Relaxed structures: MgCdHgS3

Films of MgCdHgS3 with (010) faces were cut to different thicknesses. Each has the bulk's composition, and bare surfaces. Indices refer to the conventional cell of the ordered crystal (Imm2). On the tetragonal axes of the simpler crystal in which Mg and Cd aren't told apart, (010) is of the type {100}. The in-plane lattice was held at the bulk's, and all atoms relaxed.

The (010) surface of MgCdHgS3 (Imm2), 4.1 Å film, relaxed in HSE06:
12
Lattice="4.1306 0 0 0 17.3346 0 0 0 15.0556" pbc="T T F"
S 0 9.864 6.196
S 0 15.641 6.385
S 0 4.185 6.46
Cd 2.065 8.843 7.089
Mg 2.065 14.689 7.088
Hg 2.065 3.115 7.313
Hg 0 11.783 7.743
Cd 0 0.176 7.967
Mg 0 6.022 7.968
S 2.065 12.853 8.596
S 2.065 6.974 8.67
S 2.065 1.196 8.86

The (010) surface of MgCdHgS3 (Imm2), 4.1 Å film, relaxed in PBEsol:
12
Lattice="4.1093 0 0 0 17.1527 0 0 0 15.0556" pbc="T T F"
S 0 9.749 6.233
S 0 15.47 6.332
S 0 4.145 6.408
Mg 2.055 14.537 7.103
Cd 2.055 8.755 7.155
Hg 2.055 3.089 7.285
Hg 0 11.665 7.771
Cd 0 0.179 7.9
Mg 0 5.961 7.953
S 2.055 12.722 8.648
S 2.055 6.894 8.724
S 2.055 1.173 8.823

The (010) surface of MgCdHgS3 (Imm2), 4.1 Å film, relaxed in r2SCAN:
12
Lattice="4.1301 0 0 0 17.3274 0 0 0 15.0556" pbc="T T F"
S 0 9.852 6.194
S 0 4.189 6.438
S 0 15.627 6.374
Cd 2.065 8.851 7.12
Mg 2.065 14.684 7.096
Hg 2.065 3.111 7.309
Hg 0 11.774 7.747
Cd 0 0.187 7.935
Mg 0 6.021 7.96
S 2.065 12.853 8.618
S 2.065 6.963 8.682
S 2.065 1.189 8.862

The (010) surface of MgCdHgS3 (Imm2), 6.2 Å film, relaxed in HSE06:
18
Lattice="4.1306 0 0 0 17.3346 0 0 0 17.1112" pbc="T T F"
S 0 10.106 6.319
S 0 4.416 6.435
S 0 15.694 6.392
Cd 2.065 8.874 6.815
Mg 2.065 14.596 6.794
Hg 2.065 3.167 6.913
S 2.065 1.239 8.556
Mg 0 5.675 8.556
S 2.065 7.051 8.556
Hg 0 11.374 8.556
S 2.065 12.929 8.556
Cd 0 17.039 8.556
Hg 2.065 3.167 10.198
Cd 2.065 8.874 10.297
Mg 2.065 14.596 10.317
S 0 4.416 10.677
S 0 15.694 10.72
S 0 10.106 10.792

The (010) surface of MgCdHgS3 (Imm2), 6.2 Å film, relaxed in PBEsol:
18
Lattice="4.1093 0 0 0 17.1527 0 0 0 17.1112" pbc="T T F"
S 0 10.016 6.304
S 0 4.365 6.423
S 0 15.555 6.374
Mg 2.055 14.446 6.808
Cd 2.055 8.813 6.86
Hg 2.055 3.136 6.961
S 2.055 1.187 8.556
Mg 0 5.598 8.556
S 2.055 6.981 8.556
Hg 0 11.218 8.556
S 2.055 12.766 8.556
Cd 0 16.825 8.556
Hg 2.055 3.136 10.151
Cd 2.055 8.813 10.251
Mg 2.055 14.446 10.303
S 0 4.365 10.688
S 0 15.555 10.737
S 0 10.016 10.807

The (010) surface of MgCdHgS3 (Imm2), 6.2 Å film, relaxed in r2SCAN:
18
Lattice="4.1301 0 0 0 17.3274 0 0 0 17.1112" pbc="T T F"
S 0 10.116 6.292
S 0 4.429 6.436
S 0 15.675 6.381
Cd 2.065 8.894 6.828
Mg 2.065 14.577 6.788
Hg 2.065 3.171 6.94
S 2.065 1.211 8.556
Mg 0 5.686 8.556
S 2.065 7.06 8.556
Hg 0 11.339 8.556
S 2.065 12.916 8.556
Cd 0 17.002 8.556
Hg 2.065 3.171 10.171
Cd 2.065 8.894 10.283
Mg 2.065 14.577 10.323
S 0 4.429 10.675
S 0 15.675 10.73
S 0 10.116 10.82

The (010) surface of MgCdHgS3 (Imm2), 8.2 Å film, relaxed in HSE06:
24
Lattice="4.1306 0 0 0 17.3346 0 0 0 19.1668" pbc="T T F"
S 0 10.066 6.303
S 0 15.661 6.335
S 0 4.427 6.386
Mg 2.065 14.637 6.904
Hg 2.065 3.238 7.009
Cd 2.065 8.891 6.986
Cd 0 17.19 8.315
Mg 0 5.721 8.44
Hg 0 11.491 8.357
S 2.065 1.311 8.598
S 2.065 7.055 8.648
S 2.065 12.987 8.665
S 0 4.32 10.501
S 0 15.722 10.519
S 0 9.978 10.568
Mg 2.065 14.389 10.727
Hg 2.065 2.824 10.81
Cd 2.065 8.523 10.852
Cd 0 0.224 12.181
Hg 0 11.906 12.158
Mg 0 5.969 12.263
S 2.065 6.994 12.832
S 2.065 13.094 12.781
S 2.065 1.399 12.864

The (010) surface of MgCdHgS3 (Imm2), 8.2 Å film, relaxed in PBEsol:
24
Lattice="4.1093 0 0 0 17.1527 0 0 0 19.1668" pbc="T T F"
S 0 9.943 6.312
S 0 15.524 6.307
S 0 4.382 6.376
Mg 2.055 14.501 6.933
Hg 2.055 3.222 7.055
Cd 2.055 8.82 7.064
Cd 0 17.006 8.295
Mg 0 5.652 8.444
Hg 0 11.348 8.369
S 2.055 1.284 8.607
S 2.055 6.982 8.696
S 2.055 12.828 8.673
S 0 4.252 10.494
S 0 15.558 10.471
S 0 9.86 10.56
Mg 2.055 14.229 10.723
Hg 2.055 2.772 10.798
Cd 2.055 8.43 10.872
Cd 0 0.244 12.103
Hg 0 11.798 12.112
Mg 0 5.925 12.234
S 2.055 12.958 12.791
S 2.055 1.367 12.855
S 2.055 6.947 12.86

The (010) surface of MgCdHgS3 (Imm2), 8.2 Å film, relaxed in r2SCAN:
24
Lattice="4.1301 0 0 0 17.3274 0 0 0 19.1668" pbc="T T F"
S 0 10.068 6.283
S 0 15.644 6.322
S 0 4.43 6.382
Mg 2.065 14.622 6.901
Hg 2.065 3.243 7.042
Cd 2.065 8.915 7.018
Cd 0 17.168 8.305
Mg 0 5.726 8.433
Hg 0 11.48 8.351
S 2.065 1.291 8.609
S 2.065 7.055 8.652
S 2.065 12.987 8.678
S 0 4.323 10.489
S 0 15.718 10.515
S 0 9.954 10.558
Mg 2.065 14.39 10.733
Hg 2.065 2.817 10.816
Cd 2.065 8.504 10.862
Cd 0 0.252 12.149
Hg 0 11.906 12.125
Mg 0 5.958 12.266
S 2.065 6.98 12.845
S 2.065 13.093 12.785
S 2.065 1.404 12.884

The (010) surface of MgCdHgS3 (Imm2), 10.3 Å film, relaxed in HSE06:
30
Lattice="4.1306 0 0 0 17.3346 0 0 0 21.2224" pbc="T T F"
S 0 10.115 6.291
S 0 4.456 6.425
S 0 15.744 6.36
Mg 2.065 14.684 6.845
Cd 2.065 8.919 6.892
Hg 2.065 3.25 6.972
Hg 0 11.485 8.415
Mg 0 5.715 8.515
Cd 0 17.143 8.452
S 2.065 1.306 8.55
S 2.065 7.064 8.554
S 2.065 13.002 8.57
Hg 2.065 2.826 10.611
S 0 4.381 10.611
Cd 2.065 8.582 10.611
S 0 10.062 10.611
Mg 2.065 14.357 10.611
S 0 15.718 10.611
S 2.065 1.306 12.672
Mg 0 5.715 12.708
S 2.065 7.064 12.668
S 2.065 13.002 12.652
Hg 0 11.485 12.808
Cd 0 17.143 12.77
Hg 2.065 3.25 14.25
Cd 2.065 8.919 14.33
Mg 2.065 14.684 14.378
S 0 4.456 14.798
S 0 10.115 14.932
S 0 15.744 14.863

The (010) surface of MgCdHgS3 (Imm2), 10.3 Å film, relaxed in PBEsol:
30
Lattice="4.1093 0 0 0 17.1527 0 0 0 21.2224" pbc="T T F"
S 0 10.017 6.289
S 0 4.398 6.423
S 0 15.62 6.354
Mg 2.055 14.554 6.876
Hg 2.055 3.219 7.034
Cd 2.055 8.861 6.952
Hg 0 11.342 8.427
Mg 0 5.645 8.516
Cd 0 16.949 8.467
S 2.055 1.268 8.575
S 2.055 6.996 8.569
S 2.055 12.845 8.575
Hg 2.055 2.793 10.611
S 0 4.326 10.611
Cd 2.055 8.489 10.611
S 0 9.951 10.611
Mg 2.055 14.192 10.611
S 0 15.552 10.611
S 2.055 1.268 12.647
S 2.055 12.845 12.648
Mg 0 5.645 12.706
S 2.055 6.996 12.653
Hg 0 11.342 12.796
Cd 0 16.949 12.755
Hg 2.055 3.219 14.189
Cd 2.055 8.861 14.27
Mg 2.055 14.554 14.346
S 0 4.398 14.8
S 0 10.017 14.934
S 0 15.62 14.868

The (010) surface of MgCdHgS3 (Imm2), 10.3 Å film, relaxed in r2SCAN:
30
Lattice="4.1301 0 0 0 17.3274 0 0 0 21.2224" pbc="T T F"
S 0 10.116 6.264
S 0 15.737 6.348
S 0 4.462 6.427
Mg 2.065 14.677 6.836
Cd 2.065 8.938 6.915
Hg 2.065 3.254 7.006
Hg 0 11.469 8.404
Mg 0 5.72 8.515
Cd 0 17.117 8.454
S 2.065 1.284 8.557
S 2.065 7.066 8.556
S 2.065 12.998 8.566
Hg 2.065 2.823 10.611
S 0 4.391 10.611
Cd 2.065 8.582 10.611
S 0 10.058 10.611
Mg 2.065 14.341 10.611
S 0 15.698 10.611
S 2.065 1.284 12.666
Mg 0 5.72 12.707
S 2.065 7.066 12.666
S 2.065 12.998 12.656
Hg 0 11.469 12.818
Cd 0 17.117 12.769
Hg 2.065 3.254 14.216
Cd 2.065 8.938 14.308
Mg 2.065 14.677 14.387
S 0 4.462 14.796
S 0 15.737 14.874
S 0 10.116 14.958
